Relaxed structures: Al2AsSb

Films of Al2AsSb with (11-20) faces were cut to different thicknesses. Each has the bulk's composition, and bare surfaces. Indices refer to the conventional cell of the ordered crystal (R3m). The in-plane lattice was held at the bulk's, and all atoms relaxed.

The (11-20) surface of Al2AsSb (R3m), 4.2 Å film, relaxed in PBEsol (VASP):
8
Lattice="7.2717 0 0 -2.4121 6.8412 0 0 0 15.0941" pbc="T T F"
Sb -1.002 3.275 6.089
As 1.429 6.7 6.405
Al 5.807 0.967 7.327
Al 1.064 4.451 7.297
Al 2.27 1.031 7.797
Al 4.601 4.388 7.767
As 2.635 3.279 8.689
Sb -2.208 6.695 9.005

The (11-20) surface of Al2AsSb (R3m), 6.3 Å film, relaxed in PBEsol (VASP):
12
Lattice="7.2717 0 0 -2.4121 6.8412 0 0 0 17.1881" pbc="T T F"
Sb 6.038 3.484 6.134
As 1.209 6.823 6.37
Al 5.777 0.97 6.92
Al 1.088 4.46 7.021
Al 2.775 0.727 8.594
As 2.612 3.276 8.594
Al 5.026 4.004 8.594
Sb -2.198 6.696 8.594
Al 1.088 4.46 10.167
Al 5.777 0.97 10.269
As 1.209 6.823 10.818
Sb 6.038 3.484 11.055

The (11-20) surface of Al2AsSb (R3m), 8.4 Å film, relaxed in PBEsol (VASP):
16
Lattice="7.2717 0 0 -2.4121 6.8412 0 0 0 19.2822" pbc="T T F"
Sb -1.214 3.459 6.013
As 1.205 6.833 6.45
Al 5.747 1.033 7.03
Al 0.993 4.48 7.131
Al 4.908 4.108 8.343
Al 2.667 0.806 8.568
As 2.562 3.327 8.626
Sb -2.27 6.74 8.715
Sb -1.064 3.32 10.567
Al 1.461 4.226 10.714
As 1.356 6.747 10.656
Al 6.114 0.687 10.939
Al 2.199 1.059 12.151
Al 4.541 4.453 12.252
As 2.411 3.413 12.832
Sb -0.008 0.038 13.269

The (11-20) surface of Al2AsSb (R3m), 10.5 Å film, relaxed in PBEsol (VASP):
20
Lattice="7.2717 0 0 -2.4121 6.8412 0 0 0 21.3762" pbc="T T F"
Sb 6.015 3.509 6.07
As 3.573 0.003 6.46
Al 5.711 1.044 6.951
Al 0.98 4.496 7.147
Al 4.9 4.123 8.434
Al 2.645 0.812 8.597
As 2.551 3.329 8.645
Sb -2.274 6.757 8.565
Al 6.049 0.73 10.688
Sb -1.122 3.378 10.688
Al 1.434 4.251 10.688
As 1.297 6.776 10.688
As 2.551 3.329 12.731
Al 2.645 0.812 12.779
Sb -2.274 6.757 12.811
Al 4.9 4.123 12.942
Al 0.98 4.496 14.229
Al 5.711 1.044 14.426
As 3.573 0.003 14.916
Sb 6.015 3.509 15.306
